Relaxed structures: BN

Biaxial strain was applied to BN in the (0001) plane. Positive strain is tensile. The atoms and the rest of the lattice relaxed, so that the only stress is the imposed one.

BN (P63mc), -3% biaxial strain in the (0001) plane, relaxed in PBEsol (Quantum ESPRESSO):
{"group": "P6_3mc", "cell": {"a": 2.466, "c": 4.219}, "sites": [["B", "2b", "1/3", "2/3", 0.4989], ["N", "2b", "1/3", "2/3", 0.1261]]}

BN (P63mc), -1.5% biaxial strain in the (0001) plane, relaxed in PBEsol (Quantum ESPRESSO):
{"group": "P6_3mc", "cell": {"a": 2.504, "c": 4.212}, "sites": [["B", "2b", "1/3", "2/3", 0.4994], ["N", "2b", "1/3", "2/3", 0.1256]]}

BN (P63mc), +1.5% biaxial strain in the (0001) plane, relaxed in PBEsol (Quantum ESPRESSO):
{"group": "P6_3mc", "cell": {"a": 2.58, "c": 4.198}, "sites": [["B", "2b", "1/3", "2/3", 0.4999], ["N", "2b", "1/3", "2/3", 0.1251]]}

BN (P63mc), +3% biaxial strain in the (0001) plane, relaxed in PBEsol (Quantum ESPRESSO):
{"group": "P6_3mc", "cell": {"a": 2.618, "c": 4.191}, "sites": [["B", "2b", "1/3", "2/3", 0.5], ["N", "2b", "1/3", "2/3", 0.125]]}

BN (P63mc), +3% biaxial strain in the (0001) plane, other dimensions held, relaxed in PBEsol (Quantum ESPRESSO):
{"group": "P6_3mc", "cell": {"a": 2.618, "c": 4.204}, "sites": [["B", "2b", "1/3", "2/3", 0.5], ["N", "2b", "1/3", "2/3", 0.125]]}
